Tetragonal ScTiCo4Al2 from first principles

ScTiCo4Al2 was modelled from ScTiNi4Al2 (P4/mmm) by replacing Ni by Co.

Method
r2SCAN: meta-GGA DFT (our DFT code), gave the structure
PBEsol: plane-wave DFT (our DFT code), relaxed for itself
MACE-MPA-0: machine-learned potential, relaxed for itself
BLYP: plane-wave DFT (VASP), relaxed for itself

Computing times, on virtual CPUs of a shared AMD EPYC server
Method | k-points | One run
r2SCAN (our DFT code) | 9×9×6 | 1.8 min on 1 CPU
PBEsol (our DFT code) | 9×9×6 | 91 s on 1 CPU
BLYP (VASP) | 9×9×6 | not given
r2SCAN+SOC (VASP) | 9×9×6 | not given
r2SCAN+rVV10 (our DFT code) | 9×9×6 | 86 s on 2 CPUs
MACE-MPA-0 | n/a | under 1 s on 1 CPU
One run is the wall time to compute the 8-atom cell from scratch, at fixed geometry with those k-points, plus any analysis of its bands, orbitals and charges, which differs between methods.

r2SCAN tends to overstate a metal's moments. The density of states is a broadened average over interpolated bands, and can be 20% or more from the value at the Fermi level itself. The spins were started parallel, and another order may lie lower.

Structure
The crystal is tetragonal, P4/mmm (No. 123), with a = 4.139 Å, c = 5.873 Å. Its sites are Al 1b (0, 0, 1/2), 1c (1/2, 1/2, 0); Sc 1a (0, 0, 0); Ti 1d (1/2, 1/2, 1/2); Co 4i (0, 1/2, 0.261).

Properties
Property | r2SCAN | PBEsol | MACE-MPA-0 | BLYP
Formation energy (eV/atom) | −0.524 | −0.587 | −0.568 | −0.592
Spin moment per atom (μB) | 0.13 | 0.04 | n/a | 0.11
Volume per atom (Å³) | 12.58 | 12.33 | 12.84 | 13.25
Bulk modulus (GPa) | n/a | n/a | 172 | n/a
Density of states at E_F (states/eV per atom) | 0.41 | 0.69 | n/a | 0.56

It has no band gap in r2SCAN. The hybrid HSE06 in our DFT code has no result, as its electronic state failed the program's own checks.

Stability
At 0 K, MACE-MPA-0 finds no imaginary vibration in a supercell of 64 atoms.